Relaxed structures: BaInP

One point defect at a time was put into BaInP: In vacancy; Ba vacancy; In-on-Ba antisite. The perfect cell has 24 atoms. Its lattice was held, and the atoms relaxed.

A neutral In vacancy in BaInP (P4/nmm), 24-atom cell, relaxed in r2SCAN:
{"group": "I4mm", "cell": {"a": 9.19, "c": 18.981}, "sites": [["Ba", "2a", 0, 0, 0.0899], ["Ba", "2a", 0, 0, 0.5742], ["Ba", "4b", 0, 0.5, 0.081], ["Ba", "8c", 0.2462, 0.2462, 0.4144], ["In", "2a", 0, 0, 0.7884], ["In", "4b", 0, 0.5, 0.2789], ["In", "8c", 0.2189, 0.2189, 0.7187], ["P", "2a", 0, 0, 0.4134], ["P", "2a", 0, 0, 0.9183], ["P", "4b", 0, 0.5, 0.408], ["P", "8c", 0.2497, 0.2497, 0.0919]]}

A neutral In vacancy in BaInP (P4/nmm), 24-atom cell, relaxed in PBEsol:
{"group": "I4mm", "cell": {"a": 9.016, "c": 18.7}, "sites": [["Ba", "2a", 0, 0, 0.0925], ["Ba", "2a", 0, 0, 0.5768], ["Ba", "4b", 0, 0.5, 0.0804], ["Ba", "8c", 0.2468, 0.2468, 0.4139], ["In", "2a", 0, 0, 0.7889], ["In", "4b", 0, 0.5, 0.277], ["In", "8c", 0.2193, 0.2193, 0.7191], ["P", "2a", 0, 0, 0.4167], ["P", "2a", 0, 0, 0.9213], ["P", "4b", 0, 0.5, 0.4083], ["P", "8c", 0.2495, 0.2495, 0.0902]]}

A neutral Ba vacancy in BaInP (P4/nmm), 24-atom cell, relaxed in r2SCAN:
{"group": "I4mm", "cell": {"a": 9.19, "c": 18.981}, "sites": [["Ba", "2a", 0, 0, 0.5864], ["Ba", "4b", 0, 0.5, 0.0827], ["Ba", "8c", 0.2463, 0.2463, 0.9207], ["In", "2a", 0, 0, 0.287], ["In", "2a", 0, 0, 0.7735], ["In", "4b", 0, 0.5, 0.2799], ["In", "8c", 0.22, 0.22, 0.216], ["P", "2a", 0, 0, 0.4159], ["P", "2a", 0, 0, 0.9002], ["P", "4b", 0, 0.5, 0.4089], ["P", "8c", 0.2453, 0.2453, 0.591]]}

A neutral Ba vacancy in BaInP (P4/nmm), 24-atom cell, relaxed in PBEsol:
{"group": "I4mm", "cell": {"a": 9.016, "c": 18.7}, "sites": [["Ba", "2a", 0, 0, 0.5845], ["Ba", "4b", 0, 0.5, 0.0823], ["Ba", "8c", 0.2463, 0.2463, 0.9203], ["In", "2a", 0, 0, 0.2827], ["In", "2a", 0, 0, 0.7721], ["In", "4b", 0, 0.5, 0.2786], ["In", "8c", 0.2316, 0.2316, 0.2195], ["P", "2a", 0, 0, 0.4143], ["P", "2a", 0, 0, 0.901], ["P", "4b", 0, 0.5, 0.41], ["P", "8c", 0.2452, 0.2452, 0.5903]]}

A neutral In-on-Ba antisite in BaInP (P4/nmm), 24-atom cell, relaxed in r2SCAN:
{"group": "I4mm", "cell": {"a": 9.19, "c": 18.981}, "sites": [["Ba", "2a", 0, 0, 0.588], ["Ba", "4b", 0, 0.5, 0.0818], ["Ba", "8c", 0.249, 0.249, 0.9177], ["In", "2a", 0, 0, 0.0589], ["In", "2a", 0, 0, 0.2901], ["In", "2a", 0, 0, 0.7826], ["In", "4b", 0, 0.5, 0.2792], ["In", "8c", 0.2241, 0.2241, 0.2197], ["P", "2a", 0, 0, 0.4219], ["P", "2a", 0, 0, 0.9153], ["P", "4b", 0, 0.5, 0.4094], ["P", "8c", 0.2244, 0.2244, 0.0882]]}

A neutral In-on-Ba antisite in BaInP (P4/nmm), 24-atom cell, relaxed in PBEsol:
{"group": "I4mm", "cell": {"a": 9.016, "c": 18.7}, "sites": [["Ba", "2a", 0, 0, 0.5877], ["Ba", "4b", 0, 0.5, 0.0825], ["Ba", "8c", 0.2488, 0.2488, 0.9174], ["In", "2a", 0, 0, 0.0596], ["In", "2a", 0, 0, 0.2887], ["In", "2a", 0, 0, 0.7804], ["In", "4b", 0, 0.5, 0.2789], ["In", "8c", 0.2277, 0.2277, 0.2207], ["P", "2a", 0, 0, 0.4223], ["P", "2a", 0, 0, 0.9148], ["P", "4b", 0, 0.5, 0.4112], ["P", "8c", 0.2255, 0.2255, 0.0872]]}
